Relaxed structures: Sr2CeO4

Films of Sr2CeO4 with (010) faces were cut to different thicknesses. Each has the bulk's composition, and bare surfaces. The in-plane lattice was held at the bulk's, and all atoms relaxed.

Sr2CeO4 (Pbam), relaxed in HSE06:
{"group": "Pbam", "cell": {"a": 6.097, "b": 10.366, "c": 3.593}, "sites": [["Ce", "2b", 0, 0, 0.5], ["O", "4g", 0.226, 0.0428, 0], ["O", "4h", 0.1417, 0.8079, 0.5], ["Sr", "4g", 0.0632, 0.321, 0]]}

Sr2CeO4 (Pbam), relaxed in r2SCAN:
{"group": "Pbam", "cell": {"a": 6.118, "b": 10.338, "c": 3.617}, "sites": [["Ce", "2b", 0, 0, 0.5], ["O", "4g", 0.2267, 0.0431, 0], ["O", "4h", 0.1435, 0.8059, 0.5], ["Sr", "4g", 0.0636, 0.3207, 0]]}

The (010) surface of Sr2CeO4 (Pbam), 5.1 Å film, relaxed in HSE06:
7
Lattice="3.5938 0 0 0 6.0991 0 0 0 17.0005" pbc="T T F"
O 1.797 4.952 6.685
Sr 0 3.539 6.794
O 0 1.426 8.034
Ce 1.797 0 8.5
O 0 4.673 8.967
Sr 0 2.561 10.206
O 1.797 1.147 10.316

The (010) surface of Sr2CeO4 (Pbam), 5.1 Å film, relaxed in PBEsol:
7
Lattice="3.594 0 0 0 6.0652 0 0 0 17.0005" pbc="T T F"
O 1.797 4.91 6.672
Sr 0 3.511 6.794
O 0 1.424 8.054
Ce 1.797 0 8.5
O 0 4.641 8.946
Sr 0 2.554 10.207
O 1.797 1.155 10.329

The (010) surface of Sr2CeO4 (Pbam), 5.1 Å film, relaxed in r2SCAN:
7
Lattice="3.6177 0 0 0 6.1166 0 0 0 17.0005" pbc="T T F"
O 1.809 4.958 6.665
Sr 0 3.542 6.782
O 0 1.437 8.039
Ce 1.809 0 8.5
O 0 4.68 8.962
Sr 0 2.574 10.219
O 1.809 1.159 10.336

The (010) surface of Sr2CeO4 (Pbam), 10.3 Å film, relaxed in HSE06:
14
Lattice="3.5938 0 0 0 6.0991 0 0 0 22.1315" pbc="T T F"
O 1.797 4.949 6.656
Sr 0 3.546 6.836
O 0 1.469 8.058
Ce 1.797 0.047 8.429
O 0 4.777 8.985
O 1.797 0.856 10.436
Sr 0 2.653 10.4
O 1.797 3.906 11.696
Sr 0 5.703 11.731
O 0 1.727 13.146
Ce 1.797 3.096 13.702
O 0 4.519 14.074
Sr 0 0.496 15.295
O 1.797 1.9 15.475

The (010) surface of Sr2CeO4 (Pbam), 10.3 Å film, relaxed in PBEsol:
14
Lattice="3.594 0 0 0 6.0652 0 0 0 22.1315" pbc="T T F"
O 1.797 4.906 6.667
Sr 0 3.52 6.855
O 0 1.468 8.1
Ce 1.797 0.047 8.452
O 0 4.745 8.992
Sr 0 2.643 10.402
O 1.797 0.867 10.469
O 1.797 3.9 11.662
Sr 0 5.676 11.73
O 0 1.712 13.139
Ce 1.797 3.079 13.679
O 0 4.5 14.031
Sr 0 0.487 15.277
O 1.797 1.873 15.465

The (010) surface of Sr2CeO4 (Pbam), 10.3 Å film, relaxed in r2SCAN:
14
Lattice="3.6177 0 0 0 6.1166 0 0 0 22.1315" pbc="T T F"
O 1.809 4.955 6.639
Sr 0 3.552 6.827
O 0 1.482 8.069
Ce 1.809 0.046 8.433
O 0 4.786 8.99
Sr 0 2.661 10.402
O 1.809 0.868 10.455
O 1.809 3.927 11.676
Sr 0 5.719 11.729
O 0 1.728 13.142
Ce 1.809 3.104 13.699
O 0 4.54 14.062
Sr 0 0.494 15.305
O 1.809 1.896 15.492

The (010) surface of Sr2CeO4 (Pbam), 15.4 Å film, relaxed in HSE06:
21
Lattice="3.5938 0 0 0 6.0991 0 0 0 27.2624" pbc="T T F"
O 1.797 4.96 6.629
Sr 0 3.556 6.798
O 0 1.478 8.033
Ce 1.797 0.049 8.411
O 0 4.781 8.944
Sr 0 2.667 10.343
O 1.797 0.867 10.42
O 1.797 3.92 11.649
Sr 0 5.715 11.752
O 0 1.679 13.164
Ce 1.797 3.05 13.631
O 0 4.421 14.099
Sr 0 0.384 15.51
O 1.797 2.179 15.613
O 1.797 5.232 16.843
Sr 0 3.432 16.92
O 0 1.319 18.319
Ce 1.797 6.05 18.852
O 0 4.621 19.23
Sr 0 2.543 20.464
O 1.797 1.139 20.633

The (010) surface of Sr2CeO4 (Pbam), 15.4 Å film, relaxed in PBEsol:
21
Lattice="3.594 0 0 0 6.0652 0 0 0 27.2624" pbc="T T F"
O 1.797 4.912 6.665
Sr 0 3.525 6.844
O 0 1.471 8.099
Ce 1.797 0.045 8.459
O 0 4.744 8.977
Sr 0 2.653 10.373
O 1.797 0.875 10.479
O 1.797 3.914 11.639
Sr 0 5.684 11.771
O 0 1.663 13.178
Ce 1.797 3.033 13.631
O 0 4.402 14.085
Sr 0 0.381 15.491
O 1.797 2.151 15.623
O 1.797 5.19 16.783
Sr 0 3.413 16.889
O 0 1.321 18.285
Ce 1.797 6.021 18.803
O 0 4.594 19.163
Sr 0 2.54 20.419
O 1.797 1.153 20.597

The (010) surface of Sr2CeO4 (Pbam), 15.4 Å film, relaxed in r2SCAN:
21
Lattice="3.6177 0 0 0 6.1166 0 0 0 27.2624" pbc="T T F"
O 1.809 4.961 6.619
Sr 0 3.557 6.796
O 0 1.486 8.049
Ce 1.809 0.044 8.421
O 0 4.786 8.955
O 1.809 0.876 10.446
Sr 0 2.671 10.353
O 1.809 3.94 11.633
Sr 0 5.728 11.754
O 0 1.678 13.164
Ce 1.809 3.058 13.631
O 0 4.439 14.098
Sr 0 0.388 15.508
O 1.809 2.176 15.629
O 1.809 5.24 16.816
Sr 0 3.446 16.91
O 0 1.33 18.307
Ce 1.809 6.072 18.842
O 0 4.631 19.213
Sr 0 2.559 20.467
O 1.809 1.155 20.644
